Relaxed structures: Zn2SnO4

In Zn2SnO4, a fraction x of the Sn atoms was replaced by Hf. Every composition used one cell of 14 atoms with 2 of these sites, and the atoms and the lattice relaxed.

Zn2SnO4 (Fd-3m), relaxed in PBEsol (VASP):
{"group": "Fd-3m", "origin": 2, "cell": {"a": 8.651}, "sites": [["O", "32e", 0.0075, 0.0075, 0.7425], ["Sn", "8a", 0.125, 0.125, 0.125], ["Zn", "16d", 0, 0, 0.5]]}

Zn2SnO4 (Fd-3m), relaxed in PBE (SIESTA):
{"group": "Fd-3m", "origin": 2, "cell": {"a": 8.785}, "sites": [["O", "32e", 0.0082, 0.0082, 0.7418], ["Sn", "8a", 0.125, 0.125, 0.125], ["Zn", "16d", 0, 0, 0.5]]}

Zn4HfSnO8 (F-43m), relaxed in PBE (SIESTA):
{"group": "F-43m", "cell": {"a": 8.767}, "sites": [["Hf", "4b", 0, 0, 0.5], ["O", "16e", 0.1167, 0.1167, 0.1167], ["O", "16e", 0.1303, 0.1303, 0.6303], ["Sn", "4c", 0.25, 0.25, 0.25], ["Zn", "16e", 0.1262, 0.1262, 0.8738]]}

Zn2HfO4 (Fd-3m), relaxed in PBEsol (VASP):
{"group": "Fd-3m", "origin": 2, "cell": {"a": 8.648}, "sites": [["Hf", "8a", 0.125, 0.125, 0.125], ["O", "32e", 0.0057, 0.0057, 0.7443], ["Zn", "16d", 0, 0, 0.5]]}
